Relaxed structures: MoPd5

In MoPd5, every Pd atom was replaced by Co, Ni or Zn. Each began in the structure of MoPd5, and the atoms and the lattice relaxed within its symmetry.

MoPd5 (Cmmm), relaxed in PBEsol:
{"group": "Cmmm", "cell": {"a": 3.891, "b": 11.57, "c": 3.885}, "sites": [["Mo", "2a", 0, 0, 0], ["Pd", "2c", 0, 0.5, 0.5], ["Pd", "4i", 0, 0.3401, 0], ["Pd", "4j", 0, 0.1634, 0.5]]}

MoCo5 (Cmmm), spin-polarized, relaxed in PBEsol:
{"group": "Cmmm", "cell": {"a": 3.525, "b": 10.54, "c": 3.519}, "sites": [["Co", "2c", 0, 0.5, 0.5], ["Co", "4i", 0, 0.3302, 0], ["Co", "4j", 0, 0.1709, 0.5], ["Mo", "2a", 0, 0, 0]]}

MoZn5 (Cmmm), relaxed in r2SCAN:
{"group": "Cmmm", "cell": {"a": 3.793, "b": 11.47, "c": 3.875}, "sites": [["Mo", "2a", 0, 0, 0], ["Zn", "2c", 0, 0.5, 0.5], ["Zn", "4i", 0, 0.3278, 0], ["Zn", "4j", 0, 0.1647, 0.5]]}

MoZn5 (Cmmm), relaxed in HSE06:
{"group": "Cmmm", "cell": {"a": 3.822, "b": 11.574, "c": 3.919}, "sites": [["Mo", "2a", 0, 0, 0], ["Zn", "2c", 0, 0.5, 0.5], ["Zn", "4i", 0, 0.3294, 0], ["Zn", "4j", 0, 0.1631, 0.5]]}

MoCo5 (Cmmm), held on the lattice of MoPd5, spin-polarized, relaxed in PBEsol (doubtful):
{"group": "Cmmm", "cell": {"a": 3.891, "b": 11.57, "c": 3.885}, "sites": [["Co", "2c", 0, 0.5, 0.5], ["Co", "4i", 0, 0.3342, 0], ["Co", "4j", 0, 0.1668, 0.5], ["Mo", "2a", 0, 0, 0]]}

MoCo5 (Cmmm), held on the lattice of MoPd5, spin-polarized, relaxed in r2SCAN (doubtful):
{"group": "Cmmm", "cell": {"a": 3.922, "b": 11.654, "c": 3.91}, "sites": [["Co", "2c", 0, 0.5, 0.5], ["Co", "4i", 0, 0.3291, 0], ["Co", "4j", 0, 0.1711, 0.5], ["Mo", "2a", 0, 0, 0]]}
